Crystal record: Al5InP3As3 (Cm)

This crystal was modelled from Al2PAs (R3m; itself made from GaAs by substitution) by replacing 16.7% of the Al by In in an ordered pattern.

How was it computed?
The geometry is from PBEsol (VASP, 450 eV cutoff) under symmetry constraints. Single-point runs followed with the hybrid HSE06@PBE (GPAW). Values from the machine-learned potential MACE-MPA-0 follow a separate relaxation.

Computing times, on virtual CPUs of a shared server
Method | k-points | One run
PBEsol (VASP) | 5×5×4 | not given
HSE06@PBE (GPAW) | 3×3×2 | 3 min on 2 CPUs
MACE-MPA-0 | n/a | under 1 s on 1 CPU
One run is the wall time to compute the 12-atom cell from scratch, at fixed geometry with those k-points, plus any analysis of its bands, orbitals and charges, which differs between methods.

The HSE06@PBE k-mesh misses a band edge, which was reached by a step of 0.31 eV along the PBEsol bands. The formation energy's elemental references include orthorhombic P.

What does the calculation predict?
Property | Method and value
Band gap (eV) | PBEsol gives 1.17, HSE06@PBE gives 1.93
Formation energy (eV/atom) | PBEsol gives −0.438, MACE-MPA-0 gives −0.481
Volume per atom (Å³) | PBEsol gives 22.40, MACE-MPA-0 gives 22.81
Bulk modulus (GPa) | PBEsol gives 76, MACE-MPA-0 gives 84

In PBEsol the gap is indirect; the valence edge is mainly As p.

What is known of its stability?
At 0 K, PBEsol finds no imaginary vibration at the zone centre.

Where are the atoms?
data_Al5InP3As3
_symmetry_space_group_name_H-M 'Cm'
_symmetry_Int_Tables_number 8
_cell_length_a 6.899
_cell_length_b 11.953
_cell_length_c 6.911
_cell_angle_alpha 90
_cell_angle_beta 109.42
_cell_angle_gamma 90
loop_
_atom_site_label
_atom_site_fract_x
_atom_site_fract_y
_atom_site_fract_z
In1 0.9975 0 0.9937
Al1 0.4968 0.166 0.9909
Al2 0.0025 0.1688 0.5076
Al3 0.5035 0 0.5081
P1 0.3746 0.1657 0.6253
P2 0.8705 0 0.6057
As1 0.3684 0.3238 0.1311
As2 0.3938 0 0.1326